Relaxed structures: In3P2Sb

Biaxial strain was applied to In3P2Sb in the (0001) plane. Positive strain is tensile. Indices refer to the conventional cell of the ordered crystal (P3m1). On the cubic axes of the simpler crystal in which P and Sb aren't told apart, (0001) is of the type {111}. The atoms and the rest of the lattice relaxed, so that the only stress is the imposed one.

In3P2Sb (P3m1), -2% biaxial strain in the (0001) plane, relaxed in PBEsol (GPAW):
{"group": "P3m1", "cell": {"a": 4.207, "c": 10.701}, "sites": [["In", "1a", 0, 0, 0.6839], ["In", "1b", "1/3", "2/3", 0.9984], ["In", "1c", "2/3", "1/3", 0.3104], ["P", "1b", "1/3", "2/3", 0.7602], ["P", "1c", "2/3", "1/3", 0.0746], ["Sb", "1a", 0, 0, 0.4226]]}

In3P2Sb (P3m1), -1% biaxial strain in the (0001) plane, relaxed in PBEsol (GPAW):
{"group": "P3m1", "cell": {"a": 4.25, "c": 10.634}, "sites": [["In", "1a", 0, 0, 0.6847], ["In", "1b", "1/3", "2/3", 0.9993], ["In", "1c", "2/3", "1/3", 0.3115], ["P", "1b", "1/3", "2/3", 0.7594], ["P", "1c", "2/3", "1/3", 0.0738], ["Sb", "1a", 0, 0, 0.4214]]}

In3P2Sb (P3m1), +1% biaxial strain in the (0001) plane, relaxed in PBEsol (GPAW):
{"group": "P3m1", "cell": {"a": 4.335, "c": 10.506}, "sites": [["In", "1a", 0, 0, 0.6863], ["In", "1b", "1/3", "2/3", 0.0009], ["In", "1c", "2/3", "1/3", 0.3135], ["P", "1b", "1/3", "2/3", 0.7578], ["P", "1c", "2/3", "1/3", 0.0723], ["Sb", "1a", 0, 0, 0.4192]]}

In3P2Sb (P3m1), +2% biaxial strain in the (0001) plane, relaxed in PBEsol (GPAW):
{"group": "P3m1", "cell": {"a": 4.378, "c": 10.444}, "sites": [["In", "1a", 0, 0, 0.6871], ["In", "1b", "1/3", "2/3", 0.0017], ["In", "1c", "2/3", "1/3", 0.3145], ["P", "1b", "1/3", "2/3", 0.7571], ["P", "1c", "2/3", "1/3", 0.0716], ["Sb", "1a", 0, 0, 0.4181]]}

In3P2Sb (P3m1), +2% biaxial strain in the (0001) plane, other dimensions held, relaxed in PBEsol (GPAW):
{"group": "P3m1", "cell": {"a": 4.378, "c": 10.569}, "sites": [["In", "1a", 0, 0, 0.6861], ["In", "1b", "1/3", "2/3", 0.001], ["In", "1c", "2/3", "1/3", 0.314], ["P", "1b", "1/3", "2/3", 0.7579], ["P", "1c", "2/3", "1/3", 0.0726], ["Sb", "1a", 0, 0, 0.4184]]}
